Relaxed structures: Hf3ReS8

In Hf3ReS8, one Hf atom in 9 (site 1 of 2) was replaced by In, Sb or Bi. All runs used one cell of 36 atoms, in which the atoms and the lattice relaxed.

In substituting for Hf (site 1 of 2) in Hf3ReS8 (P-6m2), 1 in 9, relaxed in PBE+D3(BJ) (VASP):
{"group": "P31m", "cell": {"a": 5.945, "c": 23.806}, "sites": [["Hf", "1a", 0, 0, 0.2448], ["Hf", "2b", "1/3", "2/3", 0.2447], ["Hf", "2b", "1/3", "2/3", 0.7559], ["Hf", "3c", 0, 0.3333, 0.5004], ["In", "1a", 0, 0, 0.7581], ["Re", "3c", 0, 0.3331, 0.9987], ["S", "1a", 0, 0, 0.0577], ["S", "1a", 0, 0, 0.4337], ["S", "1a", 0, 0, 0.5667], ["S", "1a", 0, 0, 0.9388], ["S", "2b", "1/3", "2/3", 0.0577], ["S", "2b", "1/3", "2/3", 0.4336], ["S", "2b", "1/3", "2/3", 0.5664], ["S", "2b", "1/3", "2/3", 0.9387], ["S", "3c", 0, 0.3332, 0.1777], ["S", "3c", 0, 0.3334, 0.3106], ["S", "3c", 0, 0.3472, 0.6893], ["S", "3c", 0, 0.3525, 0.8253]]}

Sb substituting for Hf (site 1 of 2) in Hf3ReS8 (P-6m2), 1 in 9, relaxed in PBE+D3(BJ) (VASP):
{"group": "P31m", "cell": {"a": 5.957, "c": 23.912}, "sites": [["Hf", "1a", 0, 0, 0.7548], ["Hf", "2b", "1/3", "2/3", 0.2432], ["Hf", "2b", "1/3", "2/3", 0.7549], ["Hf", "3c", 0, 0.3333, 0.5006], ["Re", "3c", 0, 0.3332, 0.9998], ["S", "1a", 0, 0, 0.0589], ["S", "1a", 0, 0, 0.4343], ["S", "1a", 0, 0, 0.5666], ["S", "1a", 0, 0, 0.941], ["S", "2b", "1/3", "2/3", 0.0587], ["S", "2b", "1/3", "2/3", 0.4347], ["S", "2b", "1/3", "2/3", 0.5667], ["S", "2b", "1/3", "2/3", 0.941], ["S", "3c", 0, 0.3333, 0.8215], ["S", "3c", 0, 0.3334, 0.6894], ["S", "3c", 0, 0.3523, 0.1759], ["S", "3c", 0, 0.3573, 0.3123], ["Sb", "1a", 0, 0, 0.2477]]}
